Relaxed structures: CsGaSe2

In CsGaSe2, one Se atom in 16 (6-fold site) was replaced by P, As or I. All runs used one cell of 32 atoms, in which the atoms and the lattice relaxed.

CsGaSe2 (C2), relaxed in PBEsol:
{"group": "C2", "cell": {"a": 12.803, "b": 7.573, "c": 6.27, "beta": 96.12}, "sites": [["Cs", "4c", 0.1766, 0.9915, 0.2798], ["Ga", "2a", 0, 0.6155, 0], ["Ga", "2b", 0, 0.6137, 0.5], ["Se", "4c", 0.0997, 0.7936, 0.7711], ["Se", "4c", 0.1095, 0.4582, 0.2737]]}

P substituting for Se (6-fold site) in CsGaSe2 (C2), 1 in 16, spin-polarized, relaxed in PBEsol:
32
Lattice="-0.7049 7.5793 6.2299 -0.6733 -7.5488 6.1964 12.7858 -0.0271 0.1666" pbc="T T T"
Se 11.373 -1.581 1.577
Cs 2.127 -0.102 1.745
Se 7.611 -0.32 1.818
Ga -0.337 -2.93 3.101
Ga 6.077 0.891 3.248
Cs 3.671 -3.819 4.527
Cs 3.534 3.699 4.544
Se 4.455 -0.297 4.604
Cs 10.043 -0.108 4.602
Se 10.873 -4.122 4.662
Se 10.846 3.43 4.692
Se 0.745 -1.562 4.791
Se 7.161 -5.337 4.874
P 7.065 2.279 4.869
Ga 5.729 -6.683 6.299
Ga 5.736 0.932 6.265
Ga 12.094 -2.939 6.371
Ga 12.077 4.623 6.393
Se 4.298 -5.319 7.709
Se 4.277 2.254 7.723
Se 10.673 -1.569 7.785
Se 0.501 -4.125 7.915
Se 0.513 3.459 7.93
Cs 7.774 -3.827 8.046
Se 6.936 -0.282 7.992
Cs 1.429 -0.074 7.956
Cs 7.771 3.732 8.051
Ga 5.373 0.885 9.403
Ga 11.736 -2.949 9.475
Se 3.831 -0.318 10.813
Cs 9.321 -0.072 10.83
Se 0.043 -1.552 10.991

P substituting for Se (6-fold site) in CsGaSe2 (C2), 1 in 16, spin-polarized, relaxed in r2SCAN:
32
Lattice="-0.5246 7.5946 6.2495 -0.5018 -7.5786 6.2337 13.0826 -0.0202 0.5623" pbc="T T T"
Cs 2.361 -0.134 1.724
Se 11.728 -1.558 2.003
Se 7.796 -0.319 1.999
Ga -0.247 -2.922 3.096
Ga 6.306 0.909 3.467
Cs 3.753 -3.879 4.793
Se 0.854 -1.543 4.758
Cs 3.588 3.648 4.801
Se 4.73 -0.298 4.874
Cs 10.3 -0.127 5.033
Se 7.408 -5.337 5.078
Se 11.321 -4.137 5.105
P 7.358 2.263 5.082
Se 11.297 3.454 5.116
Ga 6.054 0.921 6.512
Ga 6.044 -6.698 6.551
Ga 12.573 -2.934 6.781
Ga 12.555 4.659 6.79
Se 0.734 -4.122 7.899
Se 0.734 3.47 7.892
Se 4.684 -5.311 8.006
Cs 1.851 -0.126 7.956
Se 4.671 2.276 8.003
Se 11.211 -1.55 8.233
Se 7.286 -0.307 8.206
Cs 8.329 -3.883 8.261
Cs 8.314 3.703 8.294
Ga 5.776 0.889 9.658
Ga 12.307 -2.926 9.897
Se 0.323 -1.522 10.995
Se 4.282 -0.327 11.12
Cs 9.736 -0.12 11.283

As substituting for Se (6-fold site) in CsGaSe2 (C2), 1 in 16, spin-polarized, relaxed in PBEsol:
32
Lattice="-0.7293 7.5772 6.2563 -0.6704 -7.5326 6.2091 12.7924 -0.0508 0.1451" pbc="T T T"
Se 11.381 -1.612 1.563
Cs 2.144 -0.12 1.737
Se 7.623 -0.307 1.811
Ga -0.334 -2.939 3.106
Ga 6.097 0.92 3.235
Cs 3.684 -3.811 4.518
Se 4.491 -0.274 4.604
Cs 10.087 -0.124 4.576
Cs 3.485 3.665 4.559
Se 10.887 -4.151 4.657
Se 10.81 3.418 4.679
Se 0.756 -1.576 4.799
Se 7.153 -5.354 4.865
As 7.12 2.409 4.891
Ga 5.719 -6.684 6.302
Ga 5.746 0.943 6.296
Ga 12.102 -2.962 6.366
Ga 12.049 4.59 6.392
Se 4.292 -5.308 7.701
Se 4.247 2.234 7.749
Se 10.685 -1.575 7.771
Se 0.476 -4.128 7.946
Se 0.479 3.445 7.949
Cs 7.799 -3.82 7.971
Se 6.906 -0.305 8.025
Cs 1.417 -0.087 7.984
Cs 7.717 3.759 8.163
Ga 5.337 0.859 9.428
Ga 11.721 -2.962 9.475
Cs 9.28 -0.11 10.844
Se 3.798 -0.334 10.851
Se 0.013 -1.549 11.024

As substituting for Se (6-fold site) in CsGaSe2 (C2), 1 in 16, spin-polarized, relaxed in r2SCAN:
32
Lattice="-0.6311 7.6442 6.2834 -0.5979 -7.6054 6.2415 13.1366 -0.0289 0.3596" pbc="T T T"
Cs 2.298 -0.115 1.733
Se 11.749 -1.609 1.786
Se 7.794 -0.309 1.923
Ga -0.296 -2.952 3.107
Ga 6.29 0.935 3.361
Cs 3.763 -3.854 4.669
Cs 3.57 3.684 4.704
Se 0.795 -1.579 4.786
Se 4.71 -0.266 4.764
Cs 10.363 -0.1 4.813
Se 11.308 -4.163 4.907
Se 11.272 3.476 4.914
Se 7.362 -5.405 4.992
As 7.358 2.391 5.022
Ga -0.604 -2.926 6.24
Ga 5.98 0.947 6.449
Ga 5.961 -6.742 6.455
Ga 12.499 4.668 6.62
Se 4.568 -5.353 7.874
Se 4.537 2.26 7.927
Se 0.598 -4.134 7.95
Se 11.147 -1.568 8.032
Cs 1.675 -0.1 8.005
Se 0.59 3.488 7.953
Cs 8.223 -3.861 8.113
Se 7.162 -0.31 8.157
Cs 8.145 3.785 8.32
Ga 5.633 0.876 9.592
Ga 12.21 -2.943 9.725
Se 4.126 -0.333 11.043
Se 0.152 -1.543 11.052
Cs 9.636 -0.109 11.099

I substituting for Se (6-fold site) in CsGaSe2 (C2), 1 in 16, spin-polarized, relaxed in PBEsol:
32
Lattice="-0.849 7.8496 6.5644 -0.8116 -7.3439 5.9456 12.8632 -0.0275 -0.1188" pbc="T T T"
Cs 2.09 0.18 1.401
Se 7.215 -0.46 2.056
Ga -0.331 -2.893 2.845
Ga 5.821 1.018 3.319
Cs 10.351 0.165 3.911
Se 11.06 -4.101 4.235
Cs 3.71 -3.518 4.204
Se 10.982 3.657 4.396
Se 0.725 -1.402 4.459
Cs 3.802 4.238 4.623
Se 7.188 -5.564 4.709
Se 4.146 0.14 4.724
I 7.468 2.555 4.844
Ga -0.695 -2.66 5.974
Ga 5.505 -6.436 6.221
Ga -0.771 4.925 6.273
Ga 5.54 0.729 6.73
Se 10.696 -1.235 7.155
Cs 7.82 -3.423 7.451
Se 10.538 6.178 7.538
Se 4.317 -4.787 7.557
Cs 1.393 0.278 7.682
Se 0.526 -3.645 7.802
Se 4.273 2.552 7.892
Se 0.418 3.796 8.034
Cs 7.565 4.083 8.316
Se 5.674 -0.881 8.653
Ga -1.125 -2.465 9.092
Ga 4.87 1.104 9.726
Cs 9.084 0.104 10.248
Se -0.196 -1.022 10.797
Se 3.067 0.514 11.222
